Cubic Sr2P from first principles

The starting structure is a calculated one from the Alexandria database (agm003158312).

We optimised the atoms and lattice with plane-wave r2SCAN in our DFT code, keeping the symmetry. For comparison we relaxed it with PBEsol (our DFT code).

Computing times, on virtual CPUs of a shared AMD EPYC server
Method | k-points | One run
r2SCAN (our DFT code) | 9×9×9 | 20 s on 1 CPU
PBEsol (our DFT code) | 9×9×9 | 13 s on 1 CPU
SCAN+rVV10 (VASP) | 9×9×9 | not given
LAK (VASP) | 9×9×9 | not given
HSE06 (our DFT code) | 7×7×7 | 28 s on 2 CPUs
HISS+SOC (our DFT code) | 7×7×7 | 63 s on 8 CPUs
RPA@r2SCAN (VASP) | n/a | not given
One run is the wall time to compute the 3-atom cell from scratch, at fixed geometry with those k-points, plus any analysis of its bands, orbitals and charges, which differs between methods. The RPA's time for a cell covers about twenty starts of its program, on the primitive cell and several k-meshes, which count as one run.

The formation energy's elemental references include orthorhombic P. The plasma energy is the unscreened one, from the bands' slopes on the Fermi surface, which was sampled on a fine grid of its own, and not on the k-mesh. It is not the plasmon's energy, which is shifted by transitions between bands. Among metals that have been measured, Drude fits to optical data mostly come within 10% of such values for simple and noble metals. They are up to about 40% lower for transition metals and their compounds, and lower still for strongly correlated ones. The resistivity is only the part that phonons cause in a perfect, ordered crystal, by the Boltzmann equation with harmonic phonons and no thermal expansion. ABINIT's is scaled to our DFT code's PBEsol plasma energy. In tests, half of 74 compounds measured 1.1 to 2 times r2SCAN's value, or 1.2 to 2.1 times PBEsol's, in part from their defects. A quarter measured more, carbides often several times as much, and a few about a third less than was computed.

data_Sr2P
_symmetry_space_group_name_H-M 'Fm-3m'
_symmetry_Int_Tables_number 225
_cell_length_a 7.27
_cell_length_b 7.27
_cell_length_c 7.27
_cell_angle_alpha 90
_cell_angle_beta 90
_cell_angle_gamma 90
loop_
_atom_site_label
_atom_site_fract_x
_atom_site_fract_y
_atom_site_fract_z
P1 0 0 0
Sr1 0.25 0.25 0.25

Property | r2SCAN | PBEsol
Formation energy (eV/atom) | −1.006 | −0.865
Volume per atom (Å³) | 32.02 | 30.88
Resistivity from phonons at 300 K (mean over directions), in μΩ cm | 26.9 | 23.6
Drude plasma energy (mean over directions), in eV | 3.26 | 3.19

It has no band gap in r2SCAN, and the states at the Fermi level are mainly Sr d. It has none in HSE06 or HISS+SOC either.

At 0 K, r2SCAN finds no imaginary vibration in a supercell of 24 atoms, though local-orbital WC in the program SIESTA finds almost no stiffness against one strain. The RPA's numerical error is about 5 meV per atom in a crystal with a clear gap and 15 in one without, or at times three times that, so it doesn't resolve smaller differences. In RPA@r2SCAN (VASP), at the r2SCAN geometry, this crystal's formation energy from the elements is −0.931 eV/atom.